Computed properties of Pb2Hg4STe5 (P3m1)

Pb2Hg4STe5 was modelled from Cd2Hg4STe5 (P3m1; itself made from HgTe by substitution) by replacing Cd by Pb.

r2SCAN: meta-GGA DFT (our DFT code), gave the structure
PBEsol: plane-wave DFT (our DFT code), relaxed for itself
r2SCAN+rVV10+SOC: meta-GGA DFT (our DFT code), relaxed for itself

Computing times, on virtual CPUs of a shared AMD EPYC server
Method | k-points | One run
r2SCAN (our DFT code) | 6×6×1 | 62 s on 1 CPU
PBEsol (our DFT code) | 6×6×1 | 50 s on 1 CPU
r2SCAN+rVV10+SOC (our DFT code) | 6×6×1 | 80 s on 8 CPUs
One run is the wall time to compute the 12-atom cell from scratch, at fixed geometry with those k-points, plus any analysis of its bands, orbitals and charges, which differs between methods.

A machine-learned potential finds that this structure, once disturbed, distorts and gains at least 57 meV per atom. The formation energy's elemental references include the S8 molecule.

Trigonal, P3m1 (No. 156), with a = 4.573 Å, c = 24.521 Å
S 1a (0, 0, 0.6541)
Pb 1c (2/3, 1/3, 0.3297), 1a (0, 0, 0.5311)
Te 1a (0, 0, 0.1086), 1b (1/3, 2/3, 0.2657), 1c (2/3, 1/3, 0.4655), 1b (1/3, 2/3, 0.7953), 1c (2/3, 1/3, 0.9516)
Hg 1a (0, 0, 0.9907), 1b (1/3, 2/3, 0.1468), 1b (1/3, 2/3, 0.6771), 1c (2/3, 1/3, 0.8339)

At 0 K, r2SCAN finds a vibration that is very soft or unstable.

Property | Method and value
Formation energy (eV/atom) | r2SCAN gives −0.200, PBEsol gives −0.115, r2SCAN+rVV10+SOC gives −0.155
Volume per atom (Å³) | r2SCAN gives 37.01, PBEsol gives 35.83, r2SCAN+rVV10+SOC gives 35.83
Highest TO phonon at Γ (cm⁻¹) | r2SCAN gives 172, PBEsol gives 171

It has no band gap in r2SCAN. The hybrid HSE06 in our DFT code has no result, as its electronic state failed the program's own checks. The hybrid HSE06 in the program VASP has no result, as it failed a test of convergence.